Relaxed structures: Yb2Ti2O7

Biaxial strain was applied to Yb2Ti2O7 in the (001) plane. Positive strain is tensile. The atoms and the rest of the lattice relaxed, so that the only stress is the imposed one.

Yb2Ti2O7 (Fd-3m), relaxed in PBEsol (VASP):
{"group": "Fd-3m", "origin": 2, "cell": {"a": 9.944}, "sites": [["O", "8a", 0.125, 0.125, 0.125], ["O", "48f", 0.0836, 0.375, 0.875], ["Ti", "16d", 0, 0, 0.5], ["Yb", "16c", 0, 0, 0]]}

Yb2Ti2O7 (Fd-3m), +1.5% biaxial strain in the (001) plane, relaxed in PBEsol (VASP):
{"group": "I4_1/amd", "origin": 2, "cell": {"a": 7.137, "c": 9.846}, "sites": [["O", "4b", 0, 0.25, 0.375], ["O", "8e", 0, 0.25, 0.0826], ["O", "16g", 0.2082, 0.0418, 0.875], ["Ti", "8c", 0, 0, 0], ["Yb", "8d", 0, 0, 0.5]]}

Yb2Ti2O7 (Fd-3m), +3% biaxial strain in the (001) plane, relaxed in PBEsol (VASP):
{"group": "I4_1/amd", "origin": 2, "cell": {"a": 7.243, "c": 9.751}, "sites": [["O", "4b", 0, 0.25, 0.375], ["O", "8e", 0, 0.25, 0.0818], ["O", "16g", 0.2076, 0.0424, 0.875], ["Ti", "8c", 0, 0, 0], ["Yb", "8d", 0, 0, 0.5]]}

Yb2Ti2O7 (Fd-3m), +4.5% biaxial strain in the (001) plane, relaxed in PBEsol (VASP):
{"group": "I4_1/amd", "origin": 2, "cell": {"a": 7.348, "c": 9.66}, "sites": [["O", "4b", 0, 0.25, 0.375], ["O", "8e", 0, 0.25, 0.0811], ["O", "16g", 0.2068, 0.0432, 0.875], ["Ti", "8c", 0, 0, 0], ["Yb", "8d", 0, 0, 0.5]]}

Yb2Ti2O7 (Fd-3m), +4.5% biaxial strain in the (001) plane, other dimensions held, relaxed in PBEsol (VASP):
{"group": "I4_1/amd", "origin": 2, "cell": {"a": 7.348, "c": 9.944}, "sites": [["O", "4b", 0, 0.25, 0.375], ["O", "8e", 0, 0.25, 0.0812], ["O", "16g", 0.2058, 0.0442, 0.875], ["Ti", "8c", 0, 0, 0], ["Yb", "8d", 0, 0, 0.5]]}
